Cubic CaMgYZn from first principles

The starting structure is a calculated one from the Alexandria database (agm001318565).

How was it computed?
Structure relaxed by r2SCAN in our DFT code. Also run on that structure: the hybrid HSE06 (our DFT code). Relaxed separately: PBEsol (our DFT code) and the machine-learned potential SevenNet-l3i5.

Computing times, on virtual CPUs of a shared AMD EPYC server
Method | k-points | One run
r2SCAN (our DFT code) | 9×9×9 | 28 s on 1 CPU
r2SCAN (VASP) | 9×9×9 | not given
PBEsol (our DFT code) | 9×9×9 | 16 s on 1 CPU
MS1 (VASP) | 9×9×9 | not given
r2SCAN+SOC (our DFT code) | 9×9×9 | 45 s on 1 CPU
HSE06 (our DFT code) | 9×9×9 | 1.7 min on 6 CPUs
SevenNet-l3i5 | n/a | under 1 s on 1 CPU
One run is the wall time to compute the 4-atom cell from scratch, at fixed geometry with those k-points, plus any analysis of its bands, orbitals and charges, which differs between methods.

The Fermi velocity is from interpolated bands, which at times puts it 10 to 20% too low. HSE06 tends to make a metal's bands too wide and its moments too large, so a GGA is often nearer to measurement. The density of states is a broadened average over interpolated bands, and can be 20% or more from the value at the Fermi level itself.

Where are the atoms?
{"space_group": "F-43m (No. 216)", "abc_angstrom": [7.457, 7.457, 7.457], "angles": [90, 90, 90], "sites": [["Mg", "4c", 0.25, 0.25, 0.25], ["Ca", "4a", 0, 0, 0], ["Zn", "4d", 0.25, 0.25, 0.75], ["Y", "4b", 0, 0, 0.5]]}

What does the calculation predict?
Property | Method and value
Formation energy (eV/atom) | r2SCAN gives −0.153, PBEsol gives −0.134, SevenNet-l3i5 gives −0.158
Volume per atom (Å³) | r2SCAN gives 25.91, PBEsol gives 24.99, SevenNet-l3i5 gives 25.96
Bulk modulus (GPa) | PBEsol gives 42, SevenNet-l3i5 gives 37
Density of states at E_F (states/eV per atom) | r2SCAN gives 0.63, HSE06 gives 0.52, PBEsol gives 0.76
Shear modulus (GPa) | PBEsol gives 24, SevenNet-l3i5 gives 17
Debye temperature from elasticity (K) | PBEsol gives 293, SevenNet-l3i5 gives 250
Highest phonon at Γ (cm⁻¹) | PBEsol gives 230, SevenNet-l3i5 gives 185
Mean Fermi velocity (10⁵ m/s) | r2SCAN gives 5.0, HSE06 gives 6.1, PBEsol gives 4.0

It has no band gap in r2SCAN. It has none in HSE06 either.

What is known of its stability?
At 0 K, PBEsol finds no imaginary vibration at the zone centre.